Relaxed structures: CaHf2O5

Biaxial strain was applied to CaHf2O5 in the (001) plane. Positive strain is tensile. Indices refer to the conventional cell of the ordered crystal (Cmcm). The atoms and the rest of the lattice relaxed, so that the only stress is the imposed one.

CaHf2O5 (Cmcm), -1.5% biaxial strain in the (001) plane, relaxed in r2SCAN (VASP):
{"group": "Cmcm", "cell": {"a": 3.883, "b": 10.537, "c": 11.053}, "sites": [["Ca", "4c", 0, 0.1905, 0.75], ["Hf", "8f", 0, 0.1333, 0.0654], ["O", "4c", 0, 0.194, 0.25], ["O", "8f", 0, 0.0477, 0.604], ["O", "8f", 0, 0.3064, 0.5589]]}

CaHf2O5 (Cmcm), -1.5% biaxial strain in the (001) plane, relaxed in LDA (VASP):
{"group": "Cmcm", "cell": {"a": 3.85, "b": 10.414, "c": 10.914}, "sites": [["Ca", "4c", 0, 0.1912, 0.75], ["Hf", "8f", 0, 0.1341, 0.0654], ["O", "4c", 0, 0.1958, 0.25], ["O", "8f", 0, 0.0481, 0.6049], ["O", "8f", 0, 0.305, 0.5599]]}

CaHf2O5 (Cmcm), -0.75% biaxial strain in the (001) plane, relaxed in r2SCAN (VASP):
{"group": "Cmcm", "cell": {"a": 3.913, "b": 10.617, "c": 10.981}, "sites": [["Ca", "4c", 0, 0.1912, 0.25], ["Hf", "8f", 0, 0.1332, 0.5649], ["O", "4c", 0, 0.1948, 0.75], ["O", "8f", 0, 0.0469, 0.1047], ["O", "8f", 0, 0.3072, 0.058]]}

CaHf2O5 (Cmcm), -0.75% biaxial strain in the (001) plane, relaxed in LDA (VASP):
{"group": "Cmcm", "cell": {"a": 3.88, "b": 10.494, "c": 10.84}, "sites": [["Ca", "4c", 0, 0.1919, 0.75], ["Hf", "8f", 0, 0.134, 0.0648], ["O", "4c", 0, 0.1968, 0.25], ["O", "8f", 0, 0.0472, 0.6057], ["O", "8f", 0, 0.3058, 0.5589]]}

CaHf2O5 (Cmcm), +0.75% biaxial strain in the (001) plane, relaxed in r2SCAN (VASP):
{"group": "Cmcm", "cell": {"a": 3.972, "b": 10.777, "c": 10.846}, "sites": [["Ca", "4c", 0, 0.1924, 0.75], ["Hf", "8f", 0, 0.133, 0.0639], ["O", "4c", 0, 0.1962, 0.25], ["O", "8f", 0, 0.0453, 0.6061], ["O", "8f", 0, 0.3083, 0.5564]]}

CaHf2O5 (Cmcm), +0.75% biaxial strain in the (001) plane, relaxed in LDA (VASP):
{"group": "Cmcm", "cell": {"a": 3.938, "b": 10.652, "c": 10.703}, "sites": [["Ca", "4c", 0, 0.1931, 0.75], ["Hf", "8f", 0, 0.1337, 0.0638], ["O", "4c", 0, 0.1983, 0.25], ["O", "8f", 0, 0.0456, 0.6072], ["O", "8f", 0, 0.3072, 0.5572]]}

CaHf2O5 (Cmcm), +1.5% biaxial strain in the (001) plane, relaxed in r2SCAN (VASP):
{"group": "Cmcm", "cell": {"a": 4.001, "b": 10.858, "c": 10.784}, "sites": [["Ca", "4c", 0, 0.193, 0.75], ["Hf", "8f", 0, 0.1328, 0.0635], ["O", "4c", 0, 0.1967, 0.25], ["O", "8f", 0, 0.0446, 0.6067], ["O", "8f", 0, 0.3088, 0.5557]]}

CaHf2O5 (Cmcm), +1.5% biaxial strain in the (001) plane, relaxed in LDA (VASP):
{"group": "Cmcm", "cell": {"a": 3.968, "b": 10.732, "c": 10.64}, "sites": [["Ca", "4c", 0, 0.1935, 0.25], ["Hf", "8f", 0, 0.1336, 0.5633], ["O", "4c", 0, 0.1989, 0.75], ["O", "8f", 0, 0.0448, 0.1078], ["O", "8f", 0, 0.3077, 0.0564]]}

CaHf2O5 (Cmcm), +1.5% biaxial strain in the (001) plane, other dimensions held, relaxed in r2SCAN (VASP):
{"group": "Cmcm", "cell": {"a": 4.001, "b": 10.858, "c": 10.909}, "sites": [["Ca", "4c", 0, 0.1923, 0.75], ["Hf", "8f", 0, 0.1328, 0.0638], ["O", "4c", 0, 0.1957, 0.25], ["O", "8f", 0, 0.045, 0.6054], ["O", "8f", 0, 0.3084, 0.5562]]}

CaHf2O5 (Cmcm), +1.5% biaxial strain in the (001) plane, other dimensions held, relaxed in LDA (VASP):
{"group": "Cmcm", "cell": {"a": 3.968, "b": 10.732, "c": 10.769}, "sites": [["Ca", "4c", 0, 0.1928, 0.25], ["Hf", "8f", 0, 0.1337, 0.5636], ["O", "4c", 0, 0.1977, 0.75], ["O", "8f", 0, 0.0453, 0.1064], ["O", "8f", 0, 0.3071, 0.057]]}
